Relaxed structures: BaTiO3

Biaxial strain was applied to BaTiO3 in the (10-10) plane. Positive strain is tensile. The atoms and the rest of the lattice relaxed, so that the only stress is the imposed one.

BaTiO3 (R3m), -1.6% biaxial strain in the (10-10) plane, relaxed in PBE (VASP):
{"group": "Cm", "cell": {"a": 5.651, "b": 5.656, "c": 4.164, "beta": 90.59}, "sites": [["Ba", "2a", 0.498, 0.5, 0.0079], ["O", "2a", 0.4928, 0, 0.9668], ["O", "4b", 0.2368, 0.252, 0.4849], ["Ti", "2a", 0.0067, 0.5, 0.5266]]}

BaTiO3 (R3m), -0.8% biaxial strain in the (10-10) plane, relaxed in PBE (VASP):
{"group": "Cm", "cell": {"a": 5.713, "b": 5.702, "c": 4.118, "beta": 90.03}, "sites": [["Ba", "2a", 0.0006, 0, 0.0051], ["O", "2a", 0.4901, 0, 0.9713], ["O", "4b", 0.2336, 0.2538, 0.4861], ["Ti", "2a", 0.0134, 0.5, 0.5224]]}

BaTiO3 (R3m), +0.8% biaxial strain in the (10-10) plane, relaxed in PBE (VASP):
{"group": "Cm", "cell": {"a": 5.856, "b": 5.794, "c": 4.028, "beta": 90.8}, "sites": [["Ba", "2a", 0.4945, 0.5, 0.0005], ["O", "2a", 0.0161, 0.5, 0.9811], ["O", "4b", 0.2704, 0.2419, 0.4886], ["Ti", "2a", 0.4776, 0, 0.5123]]}

BaTiO3 (R3m), +1.6% biaxial strain in the (10-10) plane, relaxed in PBE (VASP):
{"group": "Cm", "cell": {"a": 5.934, "b": 5.84, "c": 3.987, "beta": 91.09}, "sites": [["Ba", "2a", 0.4918, 0.5, 0.9985], ["O", "2a", 0.0192, 0.5, 0.9866], ["O", "4b", 0.2719, 0.2396, 0.49], ["Ti", "2a", 0.474, 0, 0.506]]}

BaTiO3 (R3m), +1.6% biaxial strain in the (10-10) plane, other dimensions held, relaxed in PBE (VASP):
{"group": "Cm", "cell": {"a": 5.841, "b": 5.84, "c": 4.098, "beta": 91.29}, "sites": [["Ba", "2a", 0.4943, 0.5, 0.0048], ["O", "2a", 0.015, 0.5, 0.9738], ["O", "4b", 0.2711, 0.2417, 0.4861], ["Ti", "2a", 0.4775, 0, 0.5203]]}
